Relaxed structures: CdZnO2

In CdZnO2, every O atom was replaced by S, Se or Te. Each began in the structure of CdZnO2, and the atoms and the lattice relaxed within its symmetry.

CdZnO2 (P3m1), relaxed in r2SCAN:
{"group": "P3m1", "cell": {"a": 3.386, "c": 16.831}, "sites": [["Cd", "1a", 0, 0, 0.8363], ["Cd", "1c", "2/3", "1/3", 0.0203], ["Cd", "1c", "2/3", "1/3", 0.6525], ["O", "1a", 0, 0, 0.3009], ["O", "1a", 0, 0, 0.5988], ["O", "1a", 0, 0, 0.9658], ["O", "1c", "2/3", "1/3", 0.1513], ["O", "1c", "2/3", "1/3", 0.4503], ["O", "1c", "2/3", "1/3", 0.7819], ["Zn", "1a", 0, 0, 0.1847], ["Zn", "1a", 0, 0, 0.4836], ["Zn", "1c", "2/3", "1/3", 0.3342]]}

CdZnO2 (P3m1), relaxed in r2SCAN+D4:
{"group": "P3m1", "cell": {"a": 3.373, "c": 16.803}, "sites": [["Cd", "1a", 0, 0, 0.8365], ["Cd", "1c", "2/3", "1/3", 0.0206], ["Cd", "1c", "2/3", "1/3", 0.6526], ["O", "1a", 0, 0, 0.3009], ["O", "1a", 0, 0, 0.5985], ["O", "1a", 0, 0, 0.9658], ["O", "1c", "2/3", "1/3", 0.1514], ["O", "1c", "2/3", "1/3", 0.4502], ["O", "1c", "2/3", "1/3", 0.7818], ["Zn", "1a", 0, 0, 0.1848], ["Zn", "1a", 0, 0, 0.4834], ["Zn", "1c", "2/3", "1/3", 0.3341]]}

CdZnS2 (P3m1), relaxed in r2SCAN:
{"group": "P3m1", "cell": {"a": 3.964, "c": 19.754}, "sites": [["Cd", "1a", 0, 0, 0.8361], ["Cd", "1c", "2/3", "1/3", 0.0153], ["Cd", "1c", "2/3", "1/3", 0.6572], ["S", "1a", 0, 0, 0.2981], ["S", "1a", 0, 0, 0.6063], ["S", "1a", 0, 0, 0.9638], ["S", "1c", "2/3", "1/3", 0.1435], ["S", "1c", "2/3", "1/3", 0.4527], ["S", "1c", "2/3", "1/3", 0.7849], ["Zn", "1a", 0, 0, 0.1799], ["Zn", "1a", 0, 0, 0.4885], ["Zn", "1c", "2/3", "1/3", 0.3344]]}

CdZnSe2 (P3m1), relaxed in r2SCAN:
{"group": "P3m1", "cell": {"a": 4.152, "c": 20.678}, "sites": [["Cd", "1a", 0, 0, 0.836], ["Cd", "1c", "2/3", "1/3", 0.0141], ["Cd", "1c", "2/3", "1/3", 0.6581], ["Se", "1a", 0, 0, 0.2976], ["Se", "1a", 0, 0, 0.608], ["Se", "1a", 0, 0, 0.9635], ["Se", "1c", "2/3", "1/3", 0.1421], ["Se", "1c", "2/3", "1/3", 0.4532], ["Se", "1c", "2/3", "1/3", 0.7856], ["Zn", "1a", 0, 0, 0.1787], ["Zn", "1a", 0, 0, 0.4895], ["Zn", "1c", "2/3", "1/3", 0.3343]]}

CdZnTe2 (P3m1), relaxed in r2SCAN:
{"group": "P3m1", "cell": {"a": 4.46, "c": 22.199}, "sites": [["Cd", "1a", 0, 0, 0.8358], ["Cd", "1c", "2/3", "1/3", 0.0122], ["Cd", "1c", "2/3", "1/3", 0.6597], ["Te", "1a", 0, 0, 0.2967], ["Te", "1a", 0, 0, 0.6106], ["Te", "1a", 0, 0, 0.9628], ["Te", "1c", "2/3", "1/3", 0.1396], ["Te", "1c", "2/3", "1/3", 0.4541], ["Te", "1c", "2/3", "1/3", 0.7867], ["Zn", "1a", 0, 0, 0.1769], ["Zn", "1a", 0, 0, 0.4912], ["Zn", "1c", "2/3", "1/3", 0.3343]]}

CdZnTe2 (P3m1), relaxed in r2SCAN+D4:
{"group": "P3m1", "cell": {"a": 4.439, "c": 22.12}, "sites": [["Cd", "1a", 0, 0, 0.836], ["Cd", "1c", "2/3", "1/3", 0.0124], ["Cd", "1c", "2/3", "1/3", 0.6598], ["Te", "1a", 0, 0, 0.2967], ["Te", "1a", 0, 0, 0.6104], ["Te", "1a", 0, 0, 0.9628], ["Te", "1c", "2/3", "1/3", 0.1397], ["Te", "1c", "2/3", "1/3", 0.454], ["Te", "1c", "2/3", "1/3", 0.7866], ["Zn", "1a", 0, 0, 0.1769], ["Zn", "1a", 0, 0, 0.4911], ["Zn", "1c", "2/3", "1/3", 0.3342]]}
